Relaxed structures: Au3In3Sb

In Au3In3Sb, one In atom in 12 was replaced by Cd, Sn or Pb. All runs used one cell of 28 atoms, in which the atoms and the lattice relaxed.

Au3In3Sb (R-3), relaxed in PBEsol:
{"group": "R-3", "cell": {"a": 8.305, "c": 16.811}, "sites": [["Au", "18f", 0.0087, 0.3675, 0.4297], ["In", "18f", 0.009, 0.2837, 0.5998], ["Sb", "6c", 0, 0, 0.1653]]}

Cd substituting for In in Au3In3Sb (R-3), 1 in 12, relaxed in PBEsol:
28
Lattice="-8.2619 0.03 -0.0058 -4.1053 -7.2059 -0.0347 4.1486 -2.3634 11.1475" pbc="T T T"
In -2.94 -4.403 1.052
In -6.409 -2.291 1.064
In -2.866 -0.421 1.118
Au -9.629 -6.938 1.6
Au -5.61 -4.922 1.587
Au -1.042 -2.445 1.609
Sb -4.082 -7.151 2.691
Sb -8.206 -4.781 2.803
Au -6.653 -6.979 3.94
Au -2.658 -4.997 3.917
Au -7.117 -2.272 3.919
In -5.317 -4.317 4.444
In -9.326 -7.498 4.456
In -1.808 -2.428 4.451
In -6.375 -7.152 6.678
In -2.878 -5.25 6.657
In 1.101 -2.052 6.674
Au -1.076 -7.274 7.205
Au -5.531 -4.585 7.176
Au -1.587 -2.603 7.201
Sb 0.058 -4.755 8.317
Sb -4.197 -2.421 8.426
Au -7.205 -7.099 9.474
Au -2.575 -4.546 9.486
Au 1.379 -2.551 9.531
In -5.369 -9.094 10.003
In -1.897 -7.189 10.016
Cd -5.246 -5.134 10.003

Sn substituting for In in Au3In3Sb (R-3), 1 in 12, relaxed in PBEsol:
28
Lattice="-8.1777 0.0669 0.0858 -4.0315 -7.1848 0.0823 3.9714 -2.5127 11.3392" pbc="T T T"
In -2.972 -4.517 1.164
In -6.33 -2.359 1.214
In -2.967 -0.529 1.296
Au -9.636 -6.933 1.688
Au -5.644 -5.024 1.672
Au -1.094 -2.519 1.742
Sb -4.068 -7.146 2.914
Sb -8.192 -4.836 2.973
Au -7.109 -2.276 4.048
Au -6.617 -6.969 4.216
Au -2.641 -5.026 4.166
In -5.279 -4.281 4.537
In -1.852 -2.438 4.588
In -9.296 -7.445 4.726
In 1.054 -2.174 6.756
In -2.963 -5.312 6.91
In -6.37 -7.186 6.97
Au -5.607 -4.566 7.275
Au -1.15 -7.328 7.424
Au -1.605 -2.655 7.351
Sb -0.032 -4.815 8.51
Sb -4.189 -2.455 8.568
Au -7.102 -7.134 9.804
Au -2.601 -4.641 9.783
Au 1.389 -2.743 9.896
In -1.885 -7.303 10.246
In -5.285 -9.156 10.29
Sn -5.285 -5.062 10.377

Pb substituting for In in Au3In3Sb (R-3), 1 in 12, relaxed in PBEsol:
28
Lattice="-8.2063 0.0266 0.0727 -4.0805 -7.2247 0.0562 3.9967 -2.463 11.2903" pbc="T T T"
In -2.971 -4.48 1.167
In -6.354 -2.346 1.152
In -2.889 -0.496 1.248
Au -5.649 -5.028 1.541
Au -9.619 -7.013 1.796
Au -1.072 -2.519 1.828
Sb -4.133 -7.128 2.883
Sb -8.128 -4.892 2.954
Au -7.116 -2.255 3.994
Au -2.586 -5.026 4.065
Au -6.627 -7.021 4.247
In -5.229 -4.239 4.385
In -9.308 -7.517 4.701
In -1.814 -2.451 4.651
In 1.031 -2.169 6.707
In -2.971 -5.331 6.806
In -6.379 -7.283 7.002
Au -5.638 -4.646 7.089
Au -1.202 -7.364 7.384
Au -1.617 -2.7 7.419
Sb 0.053 -4.861 8.409
Sb -4.31 -2.533 8.486
Au -2.492 -4.502 9.67
Au -7.419 -7.279 9.781
Au 1.257 -2.649 9.775
In -2.147 -7.238 10.118
In -5.431 -9.116 10.336
Pb -5.302 -5.172 10.275
